Relaxed structures: RuCo8S8

In RuCo8S8, one S atom in 16 (4-fold site) was replaced by Cl, Se or Te. All runs used one cell of 34 atoms, in which the atoms and the lattice relaxed.

RuCo8S8 (I4/mmm), relaxed in r2SCAN (VASP):
{"group": "I4/mmm", "cell": {"a": 6.917, "c": 9.786}, "sites": [["Co", "16n", 0, 0.2518, 0.3741], ["Ru", "2a", 0, 0, 0], ["S", "4d", 0, 0.5, 0.25], ["S", "4e", 0, 0, 0.2407], ["S", "8h", 0.2407, 0.2407, 0]]}

RuCo8S8 (I4/mmm), relaxed in PBEsol (VASP):
{"group": "I4/mmm", "cell": {"a": 6.871, "c": 9.72}, "sites": [["Co", "16n", 0, 0.2518, 0.3741], ["Ru", "2a", 0, 0, 0], ["S", "4d", 0, 0.5, 0.25], ["S", "4e", 0, 0, 0.2398], ["S", "8h", 0.2399, 0.2399, 0]]}

Cl substituting for S (4-fold site) in RuCo8S8 (I4/mmm), 1 in 16, relaxed in r2SCAN (VASP):
{"group": "P-4m2", "cell": {"a": 6.929, "c": 9.802}, "sites": [["Cl", "1d", 0, 0, 0.5], ["Co", "4j", 0, 0.2479, 0.8767], ["Co", "4j", 0, 0.2535, 0.6276], ["Co", "4k", 0.2522, 0.5, 0.8767], ["Co", "4k", 0.2536, 0.5, 0.6239], ["Ru", "2g", 0, 0.5, 0.2507], ["S", "1a", 0, 0, 0], ["S", "1b", 0.5, 0.5, 0], ["S", "1c", 0.5, 0.5, 0.5], ["S", "2g", 0, 0.5, 0.0096], ["S", "2g", 0, 0.5, 0.4918], ["S", "8l", 0.2415, 0.2594, 0.2494]]}

Cl substituting for S (4-fold site) in RuCo8S8 (I4/mmm), 1 in 16, relaxed in PBEsol (VASP):
{"group": "P-4m2", "cell": {"a": 6.881, "c": 9.734}, "sites": [["Cl", "1d", 0, 0, 0.5], ["Co", "4j", 0, 0.2478, 0.8766], ["Co", "4j", 0, 0.2519, 0.6266], ["Co", "4k", 0.2523, 0.5, 0.8766], ["Co", "4k", 0.2531, 0.5, 0.6238], ["Ru", "2g", 0, 0.5, 0.2508], ["S", "1a", 0, 0, 0], ["S", "1b", 0.5, 0.5, 0], ["S", "1c", 0.5, 0.5, 0.5], ["S", "2g", 0, 0.5, 0.0103], ["S", "2g", 0, 0.5, 0.4909], ["S", "8l", 0.2408, 0.2601, 0.2494]]}

Se substituting for S (4-fold site) in RuCo8S8 (I4/mmm), 1 in 16, relaxed in r2SCAN (VASP):
{"group": "P-4m2", "cell": {"a": 6.943, "c": 9.825}, "sites": [["Co", "4j", 0, 0.2484, 0.8785], ["Co", "4j", 0, 0.2603, 0.6312], ["Co", "4k", 0.2512, 0.5, 0.8769], ["Co", "4k", 0.2558, 0.5, 0.6249], ["Ru", "2g", 0, 0.5, 0.25], ["S", "1a", 0, 0, 0], ["S", "1b", 0.5, 0.5, 0], ["S", "1c", 0.5, 0.5, 0.5], ["S", "2g", 0, 0.5, 0.0104], ["S", "2g", 0, 0.5, 0.492], ["S", "8l", 0.2418, 0.26, 0.2481], ["Se", "1d", 0, 0, 0.5]]}

Se substituting for S (4-fold site) in RuCo8S8 (I4/mmm), 1 in 16, relaxed in PBEsol (VASP):
{"group": "P-4m2", "cell": {"a": 6.897, "c": 9.758}, "sites": [["Co", "4j", 0, 0.2484, 0.8787], ["Co", "4j", 0, 0.2606, 0.6314], ["Co", "4k", 0.2513, 0.5, 0.8769], ["Co", "4k", 0.256, 0.5, 0.6249], ["Ru", "2g", 0, 0.5, 0.2503], ["S", "1a", 0, 0, 0], ["S", "1b", 0.5, 0.5, 0], ["S", "1c", 0.5, 0.5, 0.5], ["S", "2g", 0, 0.5, 0.0113], ["S", "2g", 0, 0.5, 0.4912], ["S", "8l", 0.241, 0.2608, 0.248], ["Se", "1d", 0, 0, 0.5]]}

Te substituting for S (4-fold site) in RuCo8S8 (I4/mmm), 1 in 16, relaxed in r2SCAN (VASP):
{"group": "P-4m2", "cell": {"a": 6.976, "c": 9.882}, "sites": [["Co", "4j", 0, 0.2487, 0.8817], ["Co", "4j", 0, 0.2741, 0.6393], ["Co", "4k", 0.2505, 0.5, 0.8781], ["Co", "4k", 0.261, 0.5, 0.6264], ["Ru", "2g", 0, 0.5, 0.2497], ["S", "1a", 0, 0, 0], ["S", "1b", 0.5, 0.5, 0], ["S", "1c", 0.5, 0.5, 0.5], ["S", "2g", 0, 0.5, 0.0116], ["S", "2g", 0, 0.5, 0.4935], ["S", "8l", 0.2434, 0.2609, 0.2454], ["Te", "1d", 0, 0, 0.5]]}

Te substituting for S (4-fold site) in RuCo8S8 (I4/mmm), 1 in 16, relaxed in PBEsol (VASP):
{"group": "P-4m2", "cell": {"a": 6.928, "c": 9.814}, "sites": [["Co", "4j", 0, 0.2488, 0.8821], ["Co", "4j", 0, 0.2748, 0.6396], ["Co", "4k", 0.2505, 0.5, 0.8783], ["Co", "4k", 0.2617, 0.5, 0.6265], ["Ru", "2g", 0, 0.5, 0.2503], ["S", "1a", 0, 0, 0], ["S", "1b", 0.5, 0.5, 0], ["S", "1c", 0.5, 0.5, 0.5], ["S", "2g", 0, 0.5, 0.0127], ["S", "2g", 0, 0.5, 0.4925], ["S", "8l", 0.2424, 0.2616, 0.2453], ["Te", "1d", 0, 0, 0.5]]}
